Computed properties of AgCu2AsO4 (Pmn21)

This crystal was built from AgCu2PS4 (Pmn21) by replacing P by As, then replacing S by O.

Structure relaxed by PBEsol in our DFT code. Also run on that structure: the hybrid HSE06 (VASP). Relaxed separately: the machine-learned potential MACE-MPA-0 and r2SCAN (our DFT code).

Computing times, on virtual CPUs of a shared AMD EPYC server
Method | k-points | One run
PBEsol (our DFT code) | 5×5×6 | 1.9 min on 1 CPU
r2SCAN (our DFT code) | 5×5×6 | 1.7 min on 1 CPU
HSE06 (VASP) | 3×3×3 | not given
MACE-MPA-0 | n/a | under 1 s on 1 CPU
One run is the wall time to compute the 16-atom cell from scratch, at fixed geometry with those k-points, plus any analysis of its bands, orbitals and charges, which differs between methods.

data_AgCu2AsO4
_symmetry_space_group_name_H-M 'Pmn21'
_symmetry_Int_Tables_number 31
_cell_length_a 6.651
_cell_length_b 5.09
_cell_length_c 5.811
_cell_angle_alpha 90
_cell_angle_beta 90
_cell_angle_gamma 90
loop_
_atom_site_label
_atom_site_fract_x
_atom_site_fract_y
_atom_site_fract_z
As1 0 0.1828 0.4802
O1 0 0.8473 0.4502
O2 0 0.2691 0.7645
O3 0.2113 0.322 0.3547
Cu1 0.1906 0.3032 0.0195
Ag1 0 0.816 0.0482

Cu has 4 O at 1.95 to 2.23 Å; Ag has 3 O at 2.33 to 2.34 Å; As has 4 O at 1.71 to 1.73 Å.

Band gap (eV): PBEsol gives 0.00, HSE06 gives 0.59, r2SCAN gives 0.00
Formation energy (eV/atom): PBEsol gives −0.661, MACE-MPA-0 gives −0.788, r2SCAN gives −0.772
Volume per atom (Å³): PBEsol gives 12.29, MACE-MPA-0 gives 13.22, r2SCAN gives 12.52
Bulk modulus (GPa): MACE-MPA-0 gives 72, r2SCAN gives 91
Shear modulus (GPa): MACE-MPA-0 gives 23, r2SCAN gives 27
Debye temperature from elasticity (K): MACE-MPA-0 gives 283, r2SCAN gives 304

It has no band gap in PBEsol.

At 0 K, PBEsol finds no imaginary vibration at the zone centre.